Computed properties of Y2Ag2MgSn (P3m1)

This crystal was derived from YAgSn (P63mc) by making a 1 + 1 superlattice of Sn and Mg (0001) planes.

Method
VASP relaxed the cell in r2SCAN, with PBE PAW potentials (Mg, Y_sv, Ag, Sn_d), a 450 eV cutoff, Gaussian smearing of 0.1 eV. That geometry also served for all-electron LDA (Elk). A copy was also relaxed with PBE (Quantum ESPRESSO) and the machine-learned potential PET-MAD-S 1.6.

Computing times, on virtual CPUs of a shared server
Method | k-points | One run
r2SCAN (VASP) | 8×8×5 | not given
r2SCAN (GPAW) | 8×8×5 | 2.8 min on 8 CPUs
PBE (Quantum ESPRESSO) | 8×8×5 | not given
LDA (Elk) | 8×8×5 | not given
revTPSS (VASP) | 8×8×5 | not given
PET-MAD-S 1.6 | n/a | under 1 s on 1 CPU
One run is the wall time to compute the 6-atom cell from scratch, at fixed geometry with those k-points, plus any analysis of its bands, orbitals and charges, which differs between methods.

The density of states is a broadened average over interpolated bands, and can be 20% or more from the value at the Fermi level itself.

Structure
The crystal is trigonal (P3m1). Its primitive cell in extended XYZ format, in Å:
6
Lattice="4.6942 0 0 -2.3471 4.0653 0 0 0 7.5545" pbc="T T T"
Y 0 0 0.038
Y 0 0 3.752
Ag 2.347 1.355 2.352
Ag 0 2.71 5.994
Mg 2.347 1.355 5.502
Sn 0 2.71 1.687

Stability
At 0 K, PET-MAD-S 1.6 finds no imaginary vibration in a supercell of 48 atoms.

Properties
Formation energy (eV/atom): r2SCAN gives −0.401, PBE gives −0.378, PET-MAD-S 1.6 gives −0.418
Volume per atom (Å³): r2SCAN gives 24.03, PBE gives 24.23, PET-MAD-S 1.6 gives 23.83
Bulk modulus (GPa): PET-MAD-S 1.6 gives 63
Density of states within 0.4 eV of E_F (states/eV per atom): r2SCAN gives 0.64, PBE gives 0.73, LDA gives 0.70

It has no band gap in r2SCAN.